Computed properties of Hf2TaVGe2 (Immm)

The starting structure is a calculated one from the Open Quantum Materials Database.

How was it computed?
Structure relaxed by r2SCAN in our DFT code. Relaxed separately: the hybrid HSE06 (our DFT code), PBEsol (our DFT code) and the machine-learned potential MACE-MPA-0.

Computing times, on virtual CPUs of a shared AMD EPYC server
Method | k-points | One run
r2SCAN (our DFT code) | 10×10×10 | 1.9 min on 1 CPU
r2SCAN (GPAW) | 10×10×10 | not given
PBEsol (our DFT code) | 10×10×10 | 60 s on 1 CPU
TPSS (VASP) | 10×10×10 | not given
MN15-L (VASP) | 10×10×10 | not given
HSE06 (our DFT code) | 8×8×8 | 39 s on 8 CPUs
MACE-MPA-0 | n/a | under 1 s on 1 CPU
One run is the wall time to compute the 6-atom cell from scratch, at fixed geometry with those k-points, plus any analysis of its bands, orbitals and charges, which differs between methods.

HSE06 tends to make a metal's bands too wide and its moments too large, so a GGA is often nearer to measurement. The density of states is a broadened average over interpolated bands, and can be 20% or more from the value at the Fermi level itself.

Where are the atoms?
data_Hf2TaVGe2
_symmetry_space_group_name_H-M 'Immm'
_symmetry_Int_Tables_number 71
_cell_length_a 3.654
_cell_length_b 3.884
_cell_length_c 14.583
_cell_angle_alpha 90
_cell_angle_beta 90
_cell_angle_gamma 90
loop_
_atom_site_label
_atom_site_fract_x
_atom_site_fract_y
_atom_site_fract_z
V1 0 0.5 0
Ge1 0 0 0.3681
Hf1 0 0 0.1771
Ta1 0.5 0 0

What does the calculation predict?
Property | Method and value
Formation energy (eV/atom) | r2SCAN gives −0.669, HSE06 gives −0.724, PBEsol gives −0.661, MACE-MPA-0 gives −0.586
Volume per atom (Å³) | r2SCAN gives 17.25, HSE06 gives 17.27, PBEsol gives 16.89, MACE-MPA-0 gives 17.35
Bulk modulus (GPa) | MACE-MPA-0 gives 167
Density of states at E_F (states/eV per atom) | r2SCAN gives 0.42, HSE06 gives 0.33, PBEsol gives 0.45
Highest phonon at Γ (cm⁻¹) | PBEsol gives 312, MACE-MPA-0 gives 285

It has no band gap in r2SCAN, and the states at the Fermi level are mainly Hf d and V d. It has none in HSE06 either.

What is known of its stability?
At 0 K, PBEsol finds no imaginary vibration at the zone centre.